Computed properties of Na2Ga2SSe3 (C2)

The starting structure is a calculated one from the Open Quantum Materials Database.

HSE06: hybrid DFT (our DFT code), gave the structure
r2SCAN: meta-GGA DFT (our DFT code), relaxed for itself
SevenNet-0: machine-learned potential, relaxed for itself
r2SCAN+D3(BJ): meta-GGA DFT (VASP), at the HSE06 geometry

Computing times, on virtual CPUs of a shared AMD EPYC server
Method | k-points | One run
HSE06 (our DFT code) | 5×5×5 | 94 s on 4 CPUs
r2SCAN (our DFT code) | 5×5×5 | 81 s on 1 CPU
r2SCAN+D3(BJ) (VASP) | 5×5×5 | not given
mTASK (VASP) | 5×5×5 | not given
HISS (our DFT code) | 3×3×3 | 81 s on 1 CPU
SevenNet-0 | n/a | under 1 s on 1 CPU
One run is the wall time to compute the 8-atom cell from scratch, at fixed geometry with those k-points, plus any analysis of its bands, orbitals and charges, which differs between methods. Semilocal runs correct the energies, forces and stresses of HISS (our DFT code) for a coarse k-mesh, and a single run's time leaves them out.

The formation energy's elemental references include the S8 molecule.

{"space_group": "C2 (No. 5)", "abc_angstrom": [11.553, 6.558, 6.485], "angles": [90, 122.75, 90], "sites": [["Na", "4c", 0.115, 0.0008, 0.8567], ["S", "2b", 0, 0.6979, 0.5], ["Ga", "4c", 0.3776, 0.0177, 0.6222], ["Se", "2a", 0, 0.3259, 0], ["Se", "4c", 0.25, 0.2672, 0.6942]]}

Na has 1 S at 2.78 and 3 Se at 2.89 to 2.92 Å; Ga has 1 S at 2.29 and 3 Se at 2.41 to 2.42 Å.

At 0 K, HSE06 finds no imaginary vibration at the zone centre, though SevenNet-0 finds a vibration that is very soft or unstable.

Band gap (eV): HSE06 gives 3.03, r2SCAN gives 2.59, r2SCAN+D3(BJ) gives 2.59
Formation energy (eV/atom): HSE06 gives −1.011, r2SCAN gives −1.049, SevenNet-0 gives −0.882
Volume per atom (Å³): HSE06 gives 25.83, r2SCAN gives 25.43, SevenNet-0 gives 26.29
Bulk modulus (GPa): SevenNet-0 gives 24
Harmonic-mean electron mass (m_e): r2SCAN gives 0.257, r2SCAN+D3(BJ) gives 0.262
Harmonic-mean hole mass (m_e): r2SCAN gives 0.57, r2SCAN+D3(BJ) gives 0.59

In HSE06 the gap is direct. mTASK in the program VASP disagrees on the harmonic-mean electron mass, giving 0.683 m_e.